Relaxed structures: Ca2MgCu2

In Ca2MgCu2, one Mg atom in 6 was replaced by Al, Cd or Pb. All runs used one cell of 30 atoms, in which the atoms and the lattice relaxed.

Ca2MgCu2 (P-3m1), relaxed in r2SCAN (our DFT code):
{"group": "P-3m1", "cell": {"a": 4.361, "c": 8.027}, "sites": [["Ca", "2d", "1/3", "2/3", 0.7027], ["Cu", "2d", "1/3", "2/3", 0.0617], ["Mg", "1a", 0, 0, 0]]}

Ca2MgCu2 (P-3m1), relaxed in PBEsol (our DFT code):
{"group": "P-3m1", "cell": {"a": 4.349, "c": 7.766}, "sites": [["Ca", "2d", "1/3", "2/3", 0.3002], ["Cu", "2d", "1/3", "2/3", 0.9338], ["Mg", "1a", 0, 0, 0]]}

Ca2MgCu2 (P-3m1), relaxed in GAM (VASP) (doubtful: it relaxed to a cell whose proportions differ from the given one's by over 8%):
{"group": "P-3m1", "cell": {"a": 4.47, "c": 7.604}, "sites": [["Ca", "2d", "1/3", "2/3", 0.3194], ["Cu", "2d", "1/3", "2/3", 0.9097], ["Mg", "1a", 0, 0, 0]]}

Ca2MgCu2 (P-3m1), relaxed in r2SCAN+rVV10 (our DFT code):
{"group": "P-3m1", "cell": {"a": 4.35, "c": 7.929}, "sites": [["Ca", "2d", "1/3", "2/3", 0.2994], ["Cu", "2d", "1/3", "2/3", 0.9369], ["Mg", "1a", 0, 0, 0]]}

Ca2MgCu2 (P-3m1), relaxed in HSE06 (our DFT code):
{"group": "P-3m1", "cell": {"a": 4.42, "c": 8.025}, "sites": [["Ca", "2d", "1/3", "2/3", 0.6988], ["Cu", "2d", "1/3", "2/3", 0.0645], ["Mg", "1a", 0, 0, 0]]}

Al substituting for Mg in Ca2MgCu2 (P-3m1), 1 in 6, relaxed in r2SCAN (our DFT code):
{"group": "P-31m", "cell": {"a": 7.517, "c": 16.075}, "sites": [["Al", "1a", 0, 0, 0], ["Ca", "6k", 0, 0.3287, 0.1466], ["Ca", "6k", 0, 0.3336, 0.649], ["Cu", "6k", 0, 0.3249, 0.9707], ["Cu", "6k", 0, 0.3333, 0.4691], ["Mg", "1b", 0, 0, 0.5], ["Mg", "2c", "1/3", "2/3", 0], ["Mg", "2d", "1/3", "2/3", 0.5]]}

Al substituting for Mg in Ca2MgCu2 (P-3m1), 1 in 6, relaxed in PBEsol (our DFT code):
{"group": "P-31m", "cell": {"a": 7.497, "c": 15.563}, "sites": [["Al", "1a", 0, 0, 0], ["Ca", "6k", 0, 0.3288, 0.8519], ["Ca", "6k", 0, 0.3338, 0.3496], ["Cu", "6k", 0, 0.3248, 0.0315], ["Cu", "6k", 0, 0.3333, 0.533], ["Mg", "1b", 0, 0, 0.5], ["Mg", "2c", "1/3", "2/3", 0], ["Mg", "2d", "1/3", "2/3", 0.5]]}

Al substituting for Mg in Ca2MgCu2 (P-3m1), 1 in 6, relaxed in GAM (VASP) (doubtful: it relaxed to a cell whose proportions differ from the given one's by over 8%):
{"group": "P-31m", "cell": {"a": 7.715, "c": 15.168}, "sites": [["Al", "1a", 0, 0, 0], ["Ca", "6k", 0, 0.3338, 0.6609], ["Ca", "6k", 0, 0.3358, 0.1552], ["Cu", "6k", 0, 0.3204, 0.958], ["Cu", "6k", 0, 0.3331, 0.4548], ["Mg", "1b", 0, 0, 0.5], ["Mg", "2c", "1/3", "2/3", 0], ["Mg", "2d", "1/3", "2/3", 0.5]]}

Al substituting for Mg in Ca2MgCu2 (P-3m1), 1 in 6, relaxed in r2SCAN+rVV10 (our DFT code):
{"group": "P-31m", "cell": {"a": 7.494, "c": 15.932}, "sites": [["Al", "1a", 0, 0, 0], ["Ca", "6k", 0, 0.3289, 0.1475], ["Ca", "6k", 0, 0.3337, 0.6498], ["Cu", "6k", 0, 0.3251, 0.9702], ["Cu", "6k", 0, 0.3333, 0.4686], ["Mg", "1b", 0, 0, 0.5], ["Mg", "2c", "1/3", "2/3", 0], ["Mg", "2d", "1/3", "2/3", 0.5]]}

Al substituting for Mg in Ca2MgCu2 (P-3m1), 1 in 6, relaxed in HSE06 (our DFT code):
{"group": "P-31m", "cell": {"a": 7.613, "c": 16.14}, "sites": [["Al", "1a", 0, 0, 0], ["Ca", "6k", 0, 0.328, 0.1473], ["Ca", "6k", 0, 0.3337, 0.6508], ["Cu", "6k", 0, 0.325, 0.9701], ["Cu", "6k", 0, 0.3333, 0.468], ["Mg", "1b", 0, 0, 0.5], ["Mg", "2c", "1/3", "2/3", 0], ["Mg", "2d", "1/3", "2/3", 0.5]]}

Cd substituting for Mg in Ca2MgCu2 (P-3m1), 1 in 6, relaxed in r2SCAN (our DFT code):
{"group": "P-31m", "cell": {"a": 7.551, "c": 16.062}, "sites": [["Ca", "6k", 0, 0.3298, 0.1488], ["Ca", "6k", 0, 0.3332, 0.6487], ["Cd", "1a", 0, 0, 0], ["Cu", "6k", 0, 0.3333, 0.4692], ["Cu", "6k", 0, 0.3375, 0.9684], ["Mg", "1b", 0, 0, 0.5], ["Mg", "2c", "1/3", "2/3", 0], ["Mg", "2d", "1/3", "2/3", 0.5]]}

Cd substituting for Mg in Ca2MgCu2 (P-3m1), 1 in 6, relaxed in PBEsol (our DFT code):
{"group": "P-31m", "cell": {"a": 7.537, "c": 15.496}, "sites": [["Ca", "6k", 0, 0.3291, 0.1499], ["Ca", "6k", 0, 0.3335, 0.6504], ["Cd", "1a", 0, 0, 0], ["Cu", "6k", 0, 0.3333, 0.4668], ["Cu", "6k", 0, 0.3372, 0.9661], ["Mg", "1b", 0, 0, 0.5], ["Mg", "2c", "1/3", "2/3", 0], ["Mg", "2d", "1/3", "2/3", 0.5]]}

Cd substituting for Mg in Ca2MgCu2 (P-3m1), 1 in 6, relaxed in GAM (VASP) (doubtful: it relaxed to a cell whose proportions differ from the given one's by over 8%):
{"group": "P-31m", "cell": {"a": 7.797, "c": 15.039}, "sites": [["Ca", "6k", 0, 0.3328, 0.3403], ["Ca", "6k", 0, 0.3368, 0.8402], ["Cd", "1a", 0, 0, 0], ["Cu", "6k", 0, 0.3334, 0.5454], ["Cu", "6k", 0, 0.3359, 0.0448], ["Mg", "1b", 0, 0, 0.5], ["Mg", "2c", "1/3", "2/3", 0], ["Mg", "2d", "1/3", "2/3", 0.5]]}

Cd substituting for Mg in Ca2MgCu2 (P-3m1), 1 in 6, relaxed in r2SCAN+rVV10 (our DFT code):
{"group": "P-31m", "cell": {"a": 7.532, "c": 15.867}, "sites": [["Ca", "6k", 0, 0.3295, 0.1496], ["Ca", "6k", 0, 0.3333, 0.6498], ["Cd", "1a", 0, 0, 0], ["Cu", "6k", 0, 0.3333, 0.4685], ["Cu", "6k", 0, 0.3374, 0.9678], ["Mg", "1b", 0, 0, 0.5], ["Mg", "2c", "1/3", "2/3", 0], ["Mg", "2d", "1/3", "2/3", 0.5]]}

Cd substituting for Mg in Ca2MgCu2 (P-3m1), 1 in 6, relaxed in HSE06 (our DFT code):
{"group": "P-31m", "cell": {"a": 7.634, "c": 16.196}, "sites": [["Ca", "6k", 0, 0.3296, 0.1505], ["Ca", "6k", 0, 0.3333, 0.6502], ["Cd", "1a", 0, 0, 0], ["Cu", "6k", 0, 0.3333, 0.4681], ["Cu", "6k", 0, 0.3376, 0.9674], ["Mg", "1b", 0, 0, 0.5], ["Mg", "2c", "1/3", "2/3", 0], ["Mg", "2d", "1/3", "2/3", 0.5]]}

Pb substituting for Mg in Ca2MgCu2 (P-3m1), 1 in 6, relaxed in r2SCAN (our DFT code) (doubtful):
{"group": "P-31m", "cell": {"a": 7.631, "c": 15.807}, "sites": [["Ca", "6k", 0, 0.328, 0.1472], ["Ca", "6k", 0, 0.3339, 0.6492], ["Cu", "6k", 0, 0.3332, 0.4682], ["Cu", "6k", 0, 0.3457, 0.9654], ["Mg", "1b", 0, 0, 0.5], ["Mg", "2c", "1/3", "2/3", 0], ["Mg", "2d", "1/3", "2/3", 0.5], ["Pb", "1a", 0, 0, 0]]}

Pb substituting for Mg in Ca2MgCu2 (P-3m1), 1 in 6, relaxed in PBEsol (our DFT code):
{"group": "P-31m", "cell": {"a": 7.606, "c": 15.293}, "sites": [["Ca", "6k", 0, 0.3282, 0.149], ["Ca", "6k", 0, 0.334, 0.6508], ["Cu", "6k", 0, 0.3332, 0.466], ["Cu", "6k", 0, 0.3454, 0.9629], ["Mg", "1b", 0, 0, 0.5], ["Mg", "2c", "1/3", "2/3", 0], ["Mg", "2d", "1/3", "2/3", 0.5], ["Pb", "1a", 0, 0, 0]]}

Pb substituting for Mg in Ca2MgCu2 (P-3m1), 1 in 6, relaxed in GAM (VASP) (doubtful: it relaxed to a cell whose proportions differ from the given one's by over 8%):
{"group": "P-31m", "cell": {"a": 7.931, "c": 14.537}, "sites": [["Ca", "6k", 0, 0.3331, 0.6613], ["Ca", "6k", 0, 0.3358, 0.1593], ["Cu", "6k", 0, 0.3332, 0.4526], ["Cu", "6k", 0, 0.3421, 0.9527], ["Mg", "1b", 0, 0, 0.5], ["Mg", "2c", "1/3", "2/3", 0], ["Mg", "2d", "1/3", "2/3", 0.5], ["Pb", "1a", 0, 0, 0]]}

Pb substituting for Mg in Ca2MgCu2 (P-3m1), 1 in 6, relaxed in r2SCAN+rVV10 (our DFT code):
{"group": "P-31m", "cell": {"a": 7.608, "c": 15.627}, "sites": [["Ca", "6k", 0, 0.3279, 0.1483], ["Ca", "6k", 0, 0.334, 0.6502], ["Cu", "6k", 0, 0.3332, 0.4676], ["Cu", "6k", 0, 0.3454, 0.9647], ["Mg", "1b", 0, 0, 0.5], ["Mg", "2c", "1/3", "2/3", 0], ["Mg", "2d", "1/3", "2/3", 0.5], ["Pb", "1a", 0, 0, 0]]}

Pb substituting for Mg in Ca2MgCu2 (P-3m1), 1 in 6, relaxed in HSE06 (our DFT code):
{"group": "P-31m", "cell": {"a": 7.738, "c": 15.788}, "sites": [["Ca", "6k", 0, 0.3266, 0.1482], ["Ca", "6k", 0, 0.3345, 0.6511], ["Cu", "6k", 0, 0.3331, 0.4667], ["Cu", "6k", 0, 0.3452, 0.9642], ["Mg", "1b", 0, 0, 0.5], ["Mg", "2c", "1/3", "2/3", 0], ["Mg", "2d", "1/3", "2/3", 0.5], ["Pb", "1a", 0, 0, 0]]}
